Y3Pt2Cd4 (C2/m)

Y3Pt2Cd4 was derived from Y3Pd2Zn4 (C2/m) by replacing Zn by Cd, then replacing Pd by Pt.

How was it computed?
r2SCAN: meta-GGA DFT (VASP), gave the structure
PBEsol: plane-wave DFT (VASP), relaxed for itself
PET-OMAD-S: machine-learned potential, relaxed for itself

Computing times, on virtual CPUs of a shared Intel Xeon server
Method | k-points | One run
r2SCAN (VASP) | 8×8×4 | not given
r2SCAN (GPAW) | 8×8×4 | 8.8 min on 8 CPUs
PBEsol (VASP) | 8×8×4 | not given
TASK (VASP) | 8×8×4 | not given
PET-OMAD-S | n/a | under 1 s on 1 CPU
One run is the wall time to compute the 9-atom cell from scratch, at fixed geometry with those k-points, plus any analysis of its bands, orbitals and charges, which differs between methods.

The density of states is a broadened average over interpolated bands, and can be 20% or more from the value at the Fermi level itself. The k-mesh alone can make changes of about 3% in the density of states, so its trend here is hardly resolved.

What does the calculation predict?
Method | Formation energy (eV/atom) | Volume per atom (Å³) | Bulk modulus (GPa) | Density of states within 0.4 eV of E_F (states/eV per atom)
r2SCAN | −0.740 | 23.02 | n/a | 0.43
PBEsol | −0.667 | 22.24 | n/a | 0.45
PET-OMAD-S | −0.671 | 22.11 | 75 | n/a

It has no band gap in r2SCAN.

What is known of its stability?
At 0 K, PET-OMAD-S finds no imaginary vibration in a supercell of 36 atoms.

Where are the atoms?
data_Y3Pt2Cd4
_symmetry_space_group_name_H-M 'C2/m'
_symmetry_Int_Tables_number 12
_cell_length_a 13.572
_cell_length_b 4.013
_cell_length_c 9.297
_cell_angle_alpha 90
_cell_angle_beta 125.09
_cell_angle_gamma 90
loop_
_atom_site_label
_atom_site_fract_x
_atom_site_fract_y
_atom_site_fract_z
Cd1 0.017 0 0.6736
Cd2 0.6775 0 0.0022
Y1 0 0 0
Y2 0.298 0 0.3752
Pt1 0.6124 0 0.2652